Sn4TeS3 (Pm-3m)

Sn4TeS3 was modelled from SnSe (Fm-3m) by replacing Se by Te, then replacing 75% of the Te by S in an ordered pattern.

We optimised the atoms and lattice with plane-wave r2SCAN in VASP, keeping the symmetry. For comparison we relaxed it with the machine-learned potential PET-OMat-S.

Computing times, on virtual CPUs of a shared server
Method | k-points | One run
r2SCAN (VASP) | 4×4×4 | not given
r2SCAN (GPAW) | 4×4×4 | 10 min on 2 CPUs
mBJ (VASP) | 4×4×4 | not given
PBE0 (PySCF) | 2×2×2 | not given
PET-OMat-S | n/a | under 1 s on 1 CPU
One run is the wall time to compute the 8-atom cell from scratch, at fixed geometry with those k-points, plus any analysis of its bands, orbitals and charges, which differs between methods.

A machine-learned potential finds that this structure, once disturbed, distorts and gains at least 38 meV per atom. The formation energy's elemental references include the S8 molecule.

The crystal is cubic, Pm-3m (No. 221), with a = 5.972 Å. Its sites are S 3c (0, 1/2, 1/2); Te 1a (0, 0, 0); Sn 3d (0, 0, 1/2), 1b (1/2, 1/2, 1/2).

Property | Method and value
Formation energy (eV/atom) | r2SCAN gives −0.282, PET-OMat-S gives −0.320
Volume per atom (Å³) | r2SCAN gives 26.63, PET-OMat-S gives 27.20
Bulk modulus (GPa) | r2SCAN gives 56, PET-OMat-S gives 53

It has no band gap in r2SCAN.

At 0 K, PET-OMat-S finds it unstable, with imaginary vibration at the zone centre (down to 100i cm⁻¹).